Ta2Ru3CrN6 (C2/m)

Ta2Ru3CrN6 was derived from Ta2Mo3CrN6 (C2/m; itself made from MoN by substitution) by replacing Mo by W, then replacing W by Ru.

How was it computed?
Structure relaxed by r2SCAN in the program VASP. Relaxed separately: PBEsol (VASP), the machine-learned potential PET-OMat-S and BEEF-vdW (VASP).

Computing times, on virtual CPUs of a shared Intel Xeon server
Method | k-points | One run
r2SCAN (VASP) | 10×5×10 | not given
PBEsol (VASP) | 10×5×10 | not given
BEEF-vdW (VASP) | 10×5×10 | not given
PET-OMat-S | n/a | under 1 s on 1 CPU
PBEsol+DMFT (w2dynamics) | 12×6×12 | 12 min on 16 CPUs
One run is the wall time to compute the 12-atom cell from scratch, at fixed geometry with those k-points, plus any analysis of its bands, orbitals and charges, which differs between methods. DMFT's k-points and times are for primitive cells, which can have fewer atoms, and one run covers its bands and all the iterations of its loop.

A machine-learned potential finds that this structure, once disturbed, distorts and gains at least 24 meV per atom. The properties listed below are for a state with no moment on Cr. BEEF-vdW is a GGA with nonlocal correlation for dispersion forces, fitted with surface chemistry in mind. The density of states is a broadened average over interpolated bands, and can be 20% or more from the value at the Fermi level itself.

What does the calculation predict?
Property | Method and value
Formation energy (eV/atom) | r2SCAN gives −0.197, PBEsol gives −0.261, PET-OMat-S gives −0.158, BEEF-vdW gives −0.018
Volume per atom (Å³) | r2SCAN gives 10.02, PBEsol gives 9.72, PET-OMat-S gives 10.02, BEEF-vdW gives 10.20
Bulk modulus (GPa) | PET-OMat-S gives 251
Density of states within 0.4 eV of E_F (states/eV per atom) | r2SCAN gives 0.68, PBEsol gives 0.75, BEEF-vdW gives 0.78

It has no band gap in r2SCAN. Dynamical mean-field theory (PBEsol+DMFT in w2dynamics; U = 5.7 eV and J = 0.7 eV on Cr d; U = 4.8 eV and J = 0.62 eV on Ru d; a static U of 6 eV on N p) describes the paramagnet at 600 K. Such results depend on U and J, and some true Mott insulators stay metals. The paramagnet is a metal whose quasiparticles are damped, so its mass enhancement is rough. It has a mass enhancement of 1.6 and unscreened d moments of up to 1.0 μB.

What is known of its stability?
At 0 K, PET-OMat-S finds it unstable, with imaginary vibration at the zone centre (down to 184i cm⁻¹).

Where are the atoms?
Monoclinic, C2/m (No. 12), with a = 15.142 Å, b = 2.938 Å, c = 5.407 Å, β = 90.1°
N 4i (0.1113, 0, 0.748), 4i (0.5500, 0, 0.260), 4i (0.2236, 0, 0.262)
Cr 2c (0, 0, 1/2)
Ru 4i (0.3354, 0, 0.023), 2a (0, 0, 0)
Ta 4i (0.3410, 0, 0.517)